Relaxed structures: Ga3AlO6

In Ga3AlO6, a fraction x of the Ga atoms was replaced by Sc. Every composition used one cell of 10 atoms with 3 of these sites, and the atoms and the lattice relaxed.

Ga3AlO6 (R3), relaxed in TPSS (VASP):
{"group": "R3", "cell": {"a": 4.97, "c": 13.397}, "sites": [["Al", "3a", 0, 0, 0.1495], ["Ga", "3a", 0, 0, 0.3598], ["Ga", "3a", 0, 0, 0.6441], ["Ga", "3a", 0, 0, 0.8555], ["O", "9b", 0.0045, 0.7045, 0.247], ["O", "9b", 0.015, 0.3171, 0.75]]}

ScGa2AlO6 (R3), relaxed in TPSS (VASP):
{"group": "R3", "cell": {"a": 5.049, "c": 13.597}, "sites": [["Al", "3a", 0, 0, 0.1504], ["Ga", "3a", 0, 0, 0.6431], ["Ga", "3a", 0, 0, 0.8536], ["O", "9b", 0.0079, 0.7021, 0.2454], ["O", "9b", 0.0149, 0.3847, 0.4178], ["Sc", "3a", 0, 0, 0.3633]]}

Sc2GaAlO6 (R3), relaxed in TPSS (VASP):
{"group": "R3", "cell": {"a": 5.156, "c": 13.529}, "sites": [["Al", "3a", 0, 0, 0.851], ["Ga", "3a", 0, 0, 0.355], ["O", "9b", 0.051, 0.3427, 0.9181], ["O", "9b", 0.0583, 0.6989, 0.4213], ["Sc", "3a", 0, 0, 0.1396], ["Sc", "3a", 0, 0, 0.6363]]}

Sc3AlO6 (R3), relaxed in TPSS (VASP):
{"group": "R3", "cell": {"a": 5.23, "c": 13.871}, "sites": [["Al", "3a", 0, 0, 0.1503], ["O", "9b", 0.0054, 0.3735, 0.4173], ["O", "9b", 0.0129, 0.7199, 0.2448], ["Sc", "3a", 0, 0, 0.3617], ["Sc", "3a", 0, 0, 0.644], ["Sc", "3a", 0, 0, 0.8574]]}
